Relaxed structures: In2Al2PAs3

Biaxial strain was applied to In2Al2PAs3 in the (001) plane. Positive strain is tensile. Indices refer to the conventional cell of the ordered crystal (Cmm2). On the tetragonal axes of the simpler crystal in which P and As aren't told apart, (001) is of the type {001}. The atoms and the rest of the lattice relaxed, so that the only stress is the imposed one.

In2Al2PAs3 (Cmm2), relaxed in HSE06 (VASP):
{"group": "Cmm2", "cell": {"a": 8.226, "b": 8.251, "c": 5.84}, "sites": [["Al", "4d", 0.2447, 0, 0.246], ["As", "2b", 0, 0.5, 0.0222], ["As", "4c", 0.25, 0.25, 0.4785], ["In", "4e", 0, 0.247, 0.7543], ["P", "2a", 0, 0, 0.02]]}

In2Al2PAs3 (Cmm2), relaxed in PBEsol (Quantum ESPRESSO):
{"group": "Cmm2", "cell": {"a": 8.219, "b": 8.243, "c": 5.823}, "sites": [["Al", "4d", 0.2443, 0, 0.7543], ["As", "2b", 0, 0.5, 0.9776], ["As", "4c", 0.25, 0.25, 0.5213], ["In", "4e", 0, 0.2469, 0.2454], ["P", "2a", 0, 0, 0.9805]]}

In2Al2PAs3 (Cmm2), relaxed in r2SCAN (VASP):
{"group": "Cmm2", "cell": {"a": 8.228, "b": 8.254, "c": 5.843}, "sites": [["Al", "4d", 0.2448, 0, 0.246], ["As", "2b", 0, 0.5, 0.0228], ["As", "4c", 0.25, 0.25, 0.4778], ["In", "4e", 0, 0.247, 0.7543], ["P", "2a", 0, 0, 0.0208]]}

In2Al2PAs3 (Cmm2), relaxed in PBEsol+D3(BJ) (GPAW):
{"group": "Cmm2", "cell": {"a": 8.146, "b": 8.17, "c": 5.762}, "sites": [["Al", "4d", 0.2443, 0, 0.7542], ["As", "2b", 0, 0.5, 0.9776], ["As", "4c", 0.25, 0.25, 0.521], ["In", "4e", 0, 0.2471, 0.2454], ["P", "2a", 0, 0, 0.9812]]}

In2Al2PAs3 (Cmm2), relaxed in mBEEF (VASP):
{"group": "Cmm2", "cell": {"a": 8.244, "b": 8.249, "c": 5.843}, "sites": [["Al", "4d", 0.2434, 0, 0.7537], ["As", "2b", 0, 0.5, 0.9745], ["As", "4c", 0.25, 0.25, 0.5214], ["In", "4e", 0, 0.2493, 0.2473], ["P", "2a", 0, 0, 0.9808]]}

In2Al2PAs3 (Cmm2), -3% biaxial strain in the (001) plane, relaxed in HSE06 (VASP):
{"group": "Cmm2", "cell": {"a": 7.979, "b": 8.003, "c": 6.016}, "sites": [["Al", "4d", 0.2446, 0, 0.7539], ["As", "2b", 0, 0.5, 0.9785], ["As", "4c", 0.25, 0.25, 0.5209], ["In", "4e", 0, 0.2469, 0.2458], ["P", "2a", 0, 0, 0.9805]]}

In2Al2PAs3 (Cmm2), -3% biaxial strain in the (001) plane, relaxed in PBEsol (Quantum ESPRESSO):
{"group": "Cmm2", "cell": {"a": 7.972, "b": 7.996, "c": 6.009}, "sites": [["Al", "4d", 0.2441, 0, 0.7541], ["As", "2b", 0, 0.5, 0.9783], ["As", "4c", 0.25, 0.25, 0.5205], ["In", "4e", 0, 0.2468, 0.2455], ["P", "2a", 0, 0, 0.9813]]}

In2Al2PAs3 (Cmm2), -3% biaxial strain in the (001) plane, relaxed in r2SCAN (VASP):
{"group": "Cmm2", "cell": {"a": 7.982, "b": 8.007, "c": 6.021}, "sites": [["Al", "4d", 0.2447, 0, 0.2462], ["As", "2b", 0, 0.5, 0.0219], ["As", "4c", 0.25, 0.25, 0.4786], ["In", "4e", 0, 0.2468, 0.7542], ["P", "2a", 0, 0, 0.0203]]}

In2Al2PAs3 (Cmm2), -3% biaxial strain in the (001) plane, relaxed in PBEsol+D3(BJ) (GPAW):
{"group": "Cmm2", "cell": {"a": 7.902, "b": 7.925, "c": 5.956}, "sites": [["Al", "4d", 0.2441, 0, 0.246], ["As", "2b", 0, 0.5, 0.0215], ["As", "4c", 0.25, 0.25, 0.4799], ["In", "4e", 0, 0.247, 0.7544], ["P", "2a", 0, 0, 0.018]]}

In2Al2PAs3 (Cmm2), -3% biaxial strain in the (001) plane, relaxed in mBEEF (VASP):
{"group": "Cmm2", "cell": {"a": 7.996, "b": 8.001, "c": 6.009}, "sites": [["Al", "4d", 0.2457, 0, 0.2458], ["As", "2b", 0, 0.5, 0.0199], ["As", "4c", 0.25, 0.25, 0.4788], ["In", "4e", 0, 0.2449, 0.7543], ["P", "2a", 0, 0, 0.0225]]}

In2Al2PAs3 (Cmm2), -1.5% biaxial strain in the (001) plane, relaxed in HSE06 (VASP):
{"group": "Cmm2", "cell": {"a": 8.102, "b": 8.127, "c": 5.929}, "sites": [["Al", "4d", 0.2446, 0, 0.2461], ["As", "2b", 0, 0.5, 0.022], ["As", "4c", 0.25, 0.25, 0.4789], ["In", "4e", 0, 0.2471, 0.7543], ["P", "2a", 0, 0, 0.0196]]}

In2Al2PAs3 (Cmm2), -1.5% biaxial strain in the (001) plane, relaxed in PBEsol (Quantum ESPRESSO):
{"group": "Cmm2", "cell": {"a": 8.095, "b": 8.12, "c": 5.917}, "sites": [["Al", "4d", 0.2442, 0, 0.2458], ["As", "2b", 0, 0.5, 0.0219], ["As", "4c", 0.25, 0.25, 0.4791], ["In", "4e", 0, 0.2468, 0.7545], ["P", "2a", 0, 0, 0.0191]]}

In2Al2PAs3 (Cmm2), -1.5% biaxial strain in the (001) plane, relaxed in r2SCAN (VASP):
{"group": "Cmm2", "cell": {"a": 8.105, "b": 8.131, "c": 5.933}, "sites": [["Al", "4d", 0.2446, 0, 0.7539], ["As", "2b", 0, 0.5, 0.9775], ["As", "4c", 0.25, 0.25, 0.5218], ["In", "4e", 0, 0.247, 0.2457], ["P", "2a", 0, 0, 0.9796]]}

In2Al2PAs3 (Cmm2), -1.5% biaxial strain in the (001) plane, relaxed in PBEsol+D3(BJ) (GPAW):
{"group": "Cmm2", "cell": {"a": 8.024, "b": 8.048, "c": 5.86}, "sites": [["Al", "4d", 0.2442, 0, 0.7541], ["As", "2b", 0, 0.5, 0.9781], ["As", "4c", 0.25, 0.25, 0.5205], ["In", "4e", 0, 0.247, 0.2455], ["P", "2a", 0, 0, 0.9816]]}

In2Al2PAs3 (Cmm2), -1.5% biaxial strain in the (001) plane, relaxed in mBEEF (VASP):
{"group": "Cmm2", "cell": {"a": 8.119, "b": 8.125, "c": 5.926}, "sites": [["Al", "4d", 0.2443, 0, 0.2454], ["As", "2b", 0, 0.5, 0.0228], ["As", "4c", 0.25, 0.25, 0.4782], ["In", "4e", 0, 0.2477, 0.755], ["P", "2a", 0, 0, 0.02]]}

In2Al2PAs3 (Cmm2), +1.5% biaxial strain in the (001) plane, relaxed in HSE06 (VASP):
{"group": "Cmm2", "cell": {"a": 8.349, "b": 8.374, "c": 5.749}, "sites": [["Al", "4d", 0.2449, 0, 0.754], ["As", "2b", 0, 0.5, 0.9775], ["As", "4c", 0.25, 0.25, 0.5219], ["In", "4e", 0, 0.2469, 0.2456], ["P", "2a", 0, 0, 0.9795]]}

In2Al2PAs3 (Cmm2), +1.5% biaxial strain in the (001) plane, relaxed in PBEsol (Quantum ESPRESSO):
{"group": "Cmm2", "cell": {"a": 8.342, "b": 8.367, "c": 5.725}, "sites": [["Al", "4d", 0.2444, 0, 0.7543], ["As", "2b", 0, 0.5, 0.9769], ["As", "4c", 0.25, 0.25, 0.5218], ["In", "4e", 0, 0.247, 0.2453], ["P", "2a", 0, 0, 0.9801]]}

In2Al2PAs3 (Cmm2), +1.5% biaxial strain in the (001) plane, relaxed in r2SCAN (VASP):
{"group": "Cmm2", "cell": {"a": 8.352, "b": 8.378, "c": 5.75}, "sites": [["Al", "4d", 0.2448, 0, 0.246], ["As", "2b", 0, 0.5, 0.0232], ["As", "4c", 0.25, 0.25, 0.4774], ["In", "4e", 0, 0.247, 0.7544], ["P", "2a", 0, 0, 0.0212]]}

In2Al2PAs3 (Cmm2), +1.5% biaxial strain in the (001) plane, relaxed in PBEsol+D3(BJ) (GPAW):
{"group": "Cmm2", "cell": {"a": 8.268, "b": 8.293, "c": 5.659}, "sites": [["Al", "4d", 0.2444, 0, 0.2457], ["As", "2b", 0, 0.5, 0.0231], ["As", "4c", 0.25, 0.25, 0.4784], ["In", "4e", 0, 0.2471, 0.7547], ["P", "2a", 0, 0, 0.0194]]}

In2Al2PAs3 (Cmm2), +1.5% biaxial strain in the (001) plane, relaxed in mBEEF (VASP):
{"group": "Cmm2", "cell": {"a": 8.367, "b": 8.372, "c": 5.758}, "sites": [["Al", "4d", 0.2463, 0, 0.2461], ["As", "2b", 0, 0.5, 0.0202], ["As", "4c", 0.25, 0.25, 0.4782], ["In", "4e", 0, 0.2443, 0.7533], ["P", "2a", 0, 0, 0.0245]]}

In2Al2PAs3 (Cmm2), +3% biaxial strain in the (001) plane, relaxed in HSE06 (VASP):
{"group": "Cmm2", "cell": {"a": 8.472, "b": 8.498, "c": 5.655}, "sites": [["Al", "4d", 0.2448, 0, 0.2459], ["As", "2b", 0, 0.5, 0.0231], ["As", "4c", 0.25, 0.25, 0.4777], ["In", "4e", 0, 0.2471, 0.7545], ["P", "2a", 0, 0, 0.0208]]}

In2Al2PAs3 (Cmm2), +3% biaxial strain in the (001) plane, relaxed in PBEsol (Quantum ESPRESSO):
{"group": "Cmm2", "cell": {"a": 8.465, "b": 8.491, "c": 5.624}, "sites": [["Al", "4d", 0.2444, 0, 0.2456], ["As", "2b", 0, 0.5, 0.0239], ["As", "4c", 0.25, 0.25, 0.4775], ["In", "4e", 0, 0.2471, 0.7548], ["P", "2a", 0, 0, 0.0204]]}

In2Al2PAs3 (Cmm2), +3% biaxial strain in the (001) plane, relaxed in r2SCAN (VASP):
{"group": "Cmm2", "cell": {"a": 8.475, "b": 8.502, "c": 5.654}, "sites": [["Al", "4d", 0.2448, 0, 0.7541], ["As", "2b", 0, 0.5, 0.9761], ["As", "4c", 0.25, 0.25, 0.5231], ["In", "4e", 0, 0.2471, 0.2455], ["P", "2a", 0, 0, 0.9784]]}

In2Al2PAs3 (Cmm2), +3% biaxial strain in the (001) plane, relaxed in PBEsol+D3(BJ) (GPAW):
{"group": "Cmm2", "cell": {"a": 8.391, "b": 8.415, "c": 5.551}, "sites": [["Al", "4d", 0.2444, 0, 0.7544], ["As", "2b", 0, 0.5, 0.976], ["As", "4c", 0.25, 0.25, 0.5224], ["In", "4e", 0, 0.2472, 0.2452], ["P", "2a", 0, 0, 0.98]]}

In2Al2PAs3 (Cmm2), +3% biaxial strain in the (001) plane, relaxed in mBEEF (VASP):
{"group": "Cmm2", "cell": {"a": 8.49, "b": 8.496, "c": 5.666}, "sites": [["Al", "4d", 0.2461, 0, 0.7544], ["As", "2b", 0, 0.5, 0.9792], ["As", "4c", 0.25, 0.25, 0.5226], ["In", "4e", 0, 0.2449, 0.2455], ["P", "2a", 0, 0, 0.9759]]}

In2Al2PAs3 (Cmm2), +3% biaxial strain in the (001) plane, other dimensions held, relaxed in HSE06 (VASP):
{"group": "Cmm2", "cell": {"a": 8.472, "b": 8.498, "c": 5.84}, "sites": [["Al", "4d", 0.2448, 0, 0.246], ["As", "2b", 0, 0.5, 0.0218], ["As", "4c", 0.25, 0.25, 0.4788], ["In", "4e", 0, 0.2471, 0.7543], ["P", "2a", 0, 0, 0.0201]]}

In2Al2PAs3 (Cmm2), +3% biaxial strain in the (001) plane, other dimensions held, relaxed in PBEsol (Quantum ESPRESSO):
{"group": "Cmm2", "cell": {"a": 8.465, "b": 8.491, "c": 5.823}, "sites": [["Al", "4d", 0.2445, 0, 0.2457], ["As", "2b", 0, 0.5, 0.0221], ["As", "4c", 0.25, 0.25, 0.4788], ["In", "4e", 0, 0.247, 0.7546], ["P", "2a", 0, 0, 0.0197]]}

In2Al2PAs3 (Cmm2), +3% biaxial strain in the (001) plane, other dimensions held, relaxed in r2SCAN (VASP):
{"group": "Cmm2", "cell": {"a": 8.475, "b": 8.502, "c": 5.843}, "sites": [["Al", "4d", 0.2448, 0, 0.754], ["As", "2b", 0, 0.5, 0.9775], ["As", "4c", 0.25, 0.25, 0.522], ["In", "4e", 0, 0.2471, 0.2457], ["P", "2a", 0, 0, 0.9791]]}

In2Al2PAs3 (Cmm2), +3% biaxial strain in the (001) plane, other dimensions held, relaxed in PBEsol+D3(BJ) (GPAW):
{"group": "Cmm2", "cell": {"a": 8.391, "b": 8.415, "c": 5.762}, "sites": [["Al", "4d", 0.2445, 0, 0.7542], ["As", "2b", 0, 0.5, 0.978], ["As", "4c", 0.25, 0.25, 0.5209], ["In", "4e", 0, 0.247, 0.2455], ["P", "2a", 0, 0, 0.9808]]}

In2Al2PAs3 (Cmm2), +3% biaxial strain in the (001) plane, other dimensions held, relaxed in mBEEF (VASP):
{"group": "Cmm2", "cell": {"a": 8.49, "b": 8.496, "c": 5.844}, "sites": [["Al", "4d", 0.2461, 0, 0.7537], ["As", "2b", 0, 0.5, 0.9798], ["As", "4c", 0.25, 0.25, 0.5212], ["In", "4e", 0, 0.2447, 0.2471], ["P", "2a", 0, 0, 0.9762]]}
